Crystal record: SrMgSi (P42/mmc)

SrMgSi was built from SrCaSi (P42/mmc) by replacing Ca by Mg.

Method
r2SCAN: meta-GGA DFT (VASP), gave the structure
PBEsol: plane-wave DFT (VASP), relaxed for itself
SevenNet-0: machine-learned potential, relaxed for itself
vdW-DF3-opt1: plane-wave DFT (Quantum ESPRESSO), relaxed for itself

Computing times, on virtual CPUs of a shared Intel Xeon server
Method | k-points | One run
r2SCAN (VASP) | 7×7×5 | not given
r2SCAN (GPAW) | 7×7×5 | not given
PBEsol (VASP) | 7×7×5 | not given
vdW-DF3-opt1 (Quantum ESPRESSO) | 7×7×5 | 2.2 min on 2 CPUs
rSCAN (Quantum ESPRESSO) | 7×7×5 | 5 min on 4 CPUs
SevenNet-0 | n/a | under 1 s on 1 CPU
One run is the wall time to compute the 6-atom cell from scratch, at fixed geometry with those k-points, plus any analysis of its bands, orbitals and charges, which differs between methods.

A machine-learned potential finds that this structure, once disturbed, distorts and gains at least 112 meV per atom. The density of states is a broadened average over interpolated bands, and can be 20% or more from the value at the Fermi level itself.

Structure
{"space_group": "P42/mmc (No. 131)", "abc_angstrom": [5.028, 5.028, 7.121], "angles": [90, 90, 90], "sites": [["Si", "2c", 0, 0.5, 0], ["Mg", "2f", 0.5, 0.5, 0.25], ["Sr", "2e", 0, 0, 0.25]]}

Properties
Formation energy (eV/atom): r2SCAN gives −0.130, PBEsol gives −0.099, SevenNet-0 gives −0.153
Volume per atom (Å³): r2SCAN gives 30.01, PBEsol gives 29.22, SevenNet-0 gives 29.62, vdW-DF3-opt1 gives 29.28
Bulk modulus (GPa): SevenNet-0 gives 42
Density of states at E_F (states/eV per atom): r2SCAN gives 0.16, PBEsol gives 0.24, vdW-DF3-opt1 gives 0.24
Highest phonon at Γ (cm⁻¹): PBEsol gives 262, SevenNet-0 gives 274

It has no band gap in r2SCAN.

Stability
At 0 K, PBEsol finds it unstable, with imaginary vibration at the zone centre (down to 45i cm⁻¹).